RbTlO2 (R3m)

RbTlO2 was built from KTlO2 (R3m) by replacing K by Rb.

Method
Structure relaxed by r2SCAN in the program VASP. Also run on that structure: the hybrid HSE06 (VASP). Relaxed separately: PBEsol (VASP).

Computing times, on virtual CPUs of a shared Intel Xeon server
Method | k-points | One run
r2SCAN (VASP) | 10×10×10 | 2.3 min on 1 CPU
PBEsol (VASP) | 10×10×10 | 50 s on 1 CPU
r2SCAN+rVV10 (VASP) | 10×10×10 | 4.5 min on 1 CPU
HSE06 (VASP) | 5×5×5 | 4.6 min on 8 CPUs
DD-RSH-CAM (VASP) | 5×5×5 | 4.3 min on 8 CPUs
One run is the wall time to compute the 4-atom cell from scratch, at fixed geometry with those k-points, plus any analysis of its bands, orbitals and charges, which differs between methods. One run of DD-RSH-CAM (VASP) leaves out the run for its permittivity.

Spin-orbit coupling is left out of the properties listed below, though the crystal holds Tl. For the thermal conductivity, force constants were fitted to randomly displaced supercells, with k-meshes of their own, for the phonons' Boltzmann equation with three-phonon, four-phonon and isotope scattering. The crystal is perfect, ordered and at its 0 K volume, and conduction and scattering by electrons are left out. With r2SCAN or PBEsol, half of about 90 measured crystals came within a fifth and nine in ten within a factor of 2, not counting the softest and most anharmonic, for which no value is given. Heat that tunnels between modes is added, by Wigner's formula. Where no program gave Born charges under r2SCAN, PBEsol's were used, which in eleven tests changed a value by up to 4%. A learned potential lacks long-range dipole forces, and is typically 10 to 25% from DFT.

Structure
Trigonal, R3m (No. 160, hexagonal axes), with a = 3.465 Å, c = 19.590 Å
O 3a (0, 0, 0.4345), 3a (0, 0, 0.2239)
Rb 3a (0, 0, 0.9995)
Tl 3a (0, 0, 0.8293)

Properties
Method | Band gap (eV) | Formation energy (eV/atom) | Volume per atom (Å³) | Mean lattice thermal conductivity at 300 K (W/(m K))
r2SCAN | 1.33 | −1.129 | 16.97 | 4.44
HSE06 | 2.09 | n/a | n/a | n/a
PBEsol | 0.97 | −1.054 | 16.75 | n/a

In r2SCAN the gap is nearly direct; the valence edge is mainly O p. The hybrid DD-RSH-CAM in the program VASP disagrees on the band gap, giving 2.86 eV.

Stability
At 0 K, r2SCAN finds no imaginary vibration at the zone centre.